Relaxed structures: TiH2

In TiH2, every H atom was replaced by F or Cl. Each began in the structure of TiH2, and the atoms and the lattice relaxed within its symmetry.

TiF2 (Fm-3m), spin-polarized, relaxed in LDA (VASP):
{"group": "Fm-3m", "cell": {"a": 5.016}, "sites": [["F", "8c", 0.25, 0.25, 0.25], ["Ti", "4a", 0, 0, 0]]}

TiCl2 (Fm-3m), spin-polarized, relaxed in LDA (VASP):
{"group": "Fm-3m", "cell": {"a": 6.035}, "sites": [["Cl", "8c", 0.25, 0.25, 0.25], ["Ti", "4a", 0, 0, 0]]}
